Relaxed structures: Pt4GeSi3

A uniaxial stress strained Pt4GeSi3 along [100]. Positive strain is tensile. Indices refer to the conventional cell of the ordered crystal (Pm). The atoms and the rest of the lattice relaxed, so that the only stress is the imposed one.

Pt4GeSi3 (Pm), -2% uniaxial strain along [100], relaxed in PBEsol (VASP):
{"group": "Pm", "cell": {"a": 5.517, "b": 3.658, "c": 5.992, "beta": 90.09}, "sites": [["Ge", "1a", 0.6778, 0, 0.0885], ["Pt", "1a", 0.0019, 0, 0.7992], ["Pt", "1a", 0.4966, 0, 0.6901], ["Pt", "1b", 0.007, 0.5, 0.1931], ["Pt", "1b", 0.4963, 0.5, 0.3194], ["Si", "1a", 0.1793, 0, 0.4131], ["Si", "1b", 0.3195, 0.5, 0.912], ["Si", "1b", 0.8216, 0.5, 0.5845]]}

Pt4GeSi3 (Pm), -1% uniaxial strain along [100], relaxed in PBEsol (VASP):
{"group": "Pm", "cell": {"a": 5.573, "b": 3.644, "c": 5.974, "beta": 90.14}, "sites": [["Ge", "1a", 0.6791, 0, 0.0882], ["Pt", "1a", 0.0016, 0, 0.7986], ["Pt", "1a", 0.4958, 0, 0.6908], ["Pt", "1b", 0.0076, 0.5, 0.1931], ["Pt", "1b", 0.4958, 0.5, 0.319], ["Si", "1a", 0.1796, 0, 0.4137], ["Si", "1b", 0.3197, 0.5, 0.913], ["Si", "1b", 0.8208, 0.5, 0.5836]]}

Pt4GeSi3 (Pm), +1% uniaxial strain along [100], relaxed in PBEsol (VASP):
{"group": "Pm", "cell": {"a": 5.686, "b": 3.613, "c": 5.945, "beta": 90.23}, "sites": [["Ge", "1a", 0.6815, 0, 0.0876], ["Pt", "1a", 0.0009, 0, 0.7975], ["Pt", "1a", 0.494, 0, 0.6921], ["Pt", "1b", 0.0091, 0.5, 0.193], ["Pt", "1b", 0.4949, 0.5, 0.3184], ["Si", "1a", 0.1804, 0, 0.4151], ["Si", "1b", 0.3199, 0.5, 0.9148], ["Si", "1b", 0.8194, 0.5, 0.5815]]}

Pt4GeSi3 (Pm), +2% uniaxial strain along [100], relaxed in PBEsol (VASP):
{"group": "Pm", "cell": {"a": 5.742, "b": 3.596, "c": 5.933, "beta": 90.26}, "sites": [["Ge", "1a", 0.6827, 0, 0.0871], ["Pt", "1a", 0.0005, 0, 0.7968], ["Pt", "1a", 0.4928, 0, 0.6928], ["Pt", "1b", 0.0101, 0.5, 0.1929], ["Pt", "1b", 0.4945, 0.5, 0.3183], ["Si", "1a", 0.1807, 0, 0.4158], ["Si", "1b", 0.3201, 0.5, 0.916], ["Si", "1b", 0.8186, 0.5, 0.5802]]}

Pt4GeSi3 (Pm), +2% uniaxial strain along [100], other dimensions held, relaxed in PBEsol (VASP):
{"group": "Pm", "cell": {"a": 5.742, "b": 3.629, "c": 5.958, "beta": 90.19}, "sites": [["Ge", "1a", 0.6829, 0, 0.088], ["Pt", "1a", 0.4912, 0, 0.6932], ["Pt", "1a", 0.9986, 0, 0.7959], ["Pt", "1b", 0.0115, 0.5, 0.1933], ["Pt", "1b", 0.4964, 0.5, 0.3186], ["Si", "1a", 0.1813, 0, 0.4149], ["Si", "1b", 0.3196, 0.5, 0.915], ["Si", "1b", 0.8185, 0.5, 0.5811]]}
